Relaxed structures: NbAu

Biaxial strain was applied to NbAu in the (001) plane. Positive strain is tensile. The atoms and the rest of the lattice relaxed, so that the only stress is the imposed one.

NbAu (P4/mmm), relaxed in HISS (our DFT code):
{"group": "P4/mmm", "cell": {"a": 2.869, "c": 4.183}, "sites": [["Au", "1d", 0.5, 0.5, 0.5], ["Nb", "1a", 0, 0, 0]]}

NbAu (P4/mmm), relaxed in optB88-vdW (CP2K):
{"group": "P4/mmm", "cell": {"a": 2.887, "c": 4.245}, "sites": [["Au", "1d", 0.5, 0.5, 0.5], ["Nb", "1a", 0, 0, 0]]}

NbAu (P4/mmm), -1% biaxial strain in the (001) plane, relaxed in r2SCAN (our DFT code):
{"group": "P4/mmm", "cell": {"a": 2.851, "c": 4.248}, "sites": [["Au", "1d", 0.5, 0.5, 0.5], ["Nb", "1a", 0, 0, 0]]}

NbAu (P4/mmm), -1% biaxial strain in the (001) plane, relaxed in PBEsol (VASP):
{"group": "P4/mmm", "cell": {"a": 2.808, "c": 4.253}, "sites": [["Au", "1d", 0.5, 0.5, 0.5], ["Nb", "1a", 0, 0, 0]]}

NbAu (P4/mmm), -1% biaxial strain in the (001) plane, relaxed in HSE06 (our DFT code):
{"group": "P4/mmm", "cell": {"a": 2.841, "c": 4.229}, "sites": [["Au", "1d", 0.5, 0.5, 0.5], ["Nb", "1a", 0, 0, 0]]}

NbAu (P4/mmm), -1% biaxial strain in the (001) plane, relaxed in HISS (our DFT code):
{"group": "P4/mmm", "cell": {"a": 2.84, "c": 4.219}, "sites": [["Au", "1d", 0.5, 0.5, 0.5], ["Nb", "1a", 0, 0, 0]]}

NbAu (P4/mmm), -1% biaxial strain in the (001) plane, relaxed in optB88-vdW (CP2K):
{"group": "P4/mmm", "cell": {"a": 2.859, "c": 4.302}, "sites": [["Au", "1d", 0.5, 0.5, 0.5], ["Nb", "1a", 0, 0, 0]]}

NbAu (P4/mmm), +1% biaxial strain in the (001) plane, relaxed in r2SCAN (our DFT code):
{"group": "P4/mmm", "cell": {"a": 2.909, "c": 4.144}, "sites": [["Au", "1d", 0.5, 0.5, 0.5], ["Nb", "1a", 0, 0, 0]]}

NbAu (P4/mmm), +1% biaxial strain in the (001) plane, relaxed in PBEsol (VASP):
{"group": "P4/mmm", "cell": {"a": 2.865, "c": 4.142}, "sites": [["Au", "1d", 0.5, 0.5, 0.5], ["Nb", "1a", 0, 0, 0]]}

NbAu (P4/mmm), +1% biaxial strain in the (001) plane, relaxed in HSE06 (our DFT code):
{"group": "P4/mmm", "cell": {"a": 2.899, "c": 4.153}, "sites": [["Au", "1d", 0.5, 0.5, 0.5], ["Nb", "1a", 0, 0, 0]]}

NbAu (P4/mmm), +1% biaxial strain in the (001) plane, relaxed in HISS (our DFT code):
{"group": "P4/mmm", "cell": {"a": 2.898, "c": 4.147}, "sites": [["Au", "1d", 0.5, 0.5, 0.5], ["Nb", "1a", 0, 0, 0]]}

NbAu (P4/mmm), +1% biaxial strain in the (001) plane, relaxed in optB88-vdW (CP2K):
{"group": "P4/mmm", "cell": {"a": 2.916, "c": 4.186}, "sites": [["Au", "1d", 0.5, 0.5, 0.5], ["Nb", "1a", 0, 0, 0]]}

NbAu (P4/mmm), +2% biaxial strain in the (001) plane, relaxed in r2SCAN (our DFT code):
{"group": "P4/mmm", "cell": {"a": 2.938, "c": 4.102}, "sites": [["Au", "1d", 0.5, 0.5, 0.5], ["Nb", "1a", 0, 0, 0]]}

NbAu (P4/mmm), +2% biaxial strain in the (001) plane, relaxed in PBEsol (VASP):
{"group": "P4/mmm", "cell": {"a": 2.893, "c": 4.089}, "sites": [["Au", "1d", 0.5, 0.5, 0.5], ["Nb", "1a", 0, 0, 0]]}

NbAu (P4/mmm), +2% biaxial strain in the (001) plane, relaxed in LDA (ABINIT):
{"group": "P4/mmm", "cell": {"a": 2.87, "c": 4.074}, "sites": [["Au", "1d", 0.5, 0.5, 0.5], ["Nb", "1a", 0, 0, 0]]}

NbAu (P4/mmm), +2% biaxial strain in the (001) plane, relaxed in HSE06 (our DFT code):
{"group": "P4/mmm", "cell": {"a": 2.927, "c": 4.114}, "sites": [["Au", "1d", 0.5, 0.5, 0.5], ["Nb", "1a", 0, 0, 0]]}

NbAu (P4/mmm), +2% biaxial strain in the (001) plane, relaxed in HISS (our DFT code):
{"group": "P4/mmm", "cell": {"a": 2.926, "c": 4.11}, "sites": [["Au", "1d", 0.5, 0.5, 0.5], ["Nb", "1a", 0, 0, 0]]}

NbAu (P4/mmm), +2% biaxial strain in the (001) plane, relaxed in optB88-vdW (CP2K):
{"group": "P4/mmm", "cell": {"a": 2.945, "c": 4.137}, "sites": [["Au", "1d", 0.5, 0.5, 0.5], ["Nb", "1a", 0, 0, 0]]}

NbAu (P4/mmm), +2% biaxial strain in the (001) plane, other dimensions held, relaxed in r2SCAN (our DFT code):
{"group": "P4/mmm", "cell": {"a": 2.938, "c": 4.192}, "sites": [["Au", "1d", 0.5, 0.5, 0.5], ["Nb", "1a", 0, 0, 0]]}

NbAu (P4/mmm), +2% biaxial strain in the (001) plane, other dimensions held, relaxed in PBEsol (VASP):
{"group": "P4/mmm", "cell": {"a": 2.893, "c": 4.2}, "sites": [["Au", "1d", 0.5, 0.5, 0.5], ["Nb", "1a", 0, 0, 0]]}

NbAu (P4/mmm), +2% biaxial strain in the (001) plane, other dimensions held, relaxed in HSE06 (our DFT code):
{"group": "P4/mmm", "cell": {"a": 2.927, "c": 4.191}, "sites": [["Au", "1d", 0.5, 0.5, 0.5], ["Nb", "1a", 0, 0, 0]]}

NbAu (P4/mmm), +2% biaxial strain in the (001) plane, other dimensions held, relaxed in HISS (our DFT code):
{"group": "P4/mmm", "cell": {"a": 2.926, "c": 4.183}, "sites": [["Au", "1d", 0.5, 0.5, 0.5], ["Nb", "1a", 0, 0, 0]]}

NbAu (P4/mmm), +2% biaxial strain in the (001) plane, other dimensions held, relaxed in optB88-vdW (CP2K):
{"group": "P4/mmm", "cell": {"a": 2.945, "c": 4.244}, "sites": [["Au", "1d", 0.5, 0.5, 0.5], ["Nb", "1a", 0, 0, 0]]}
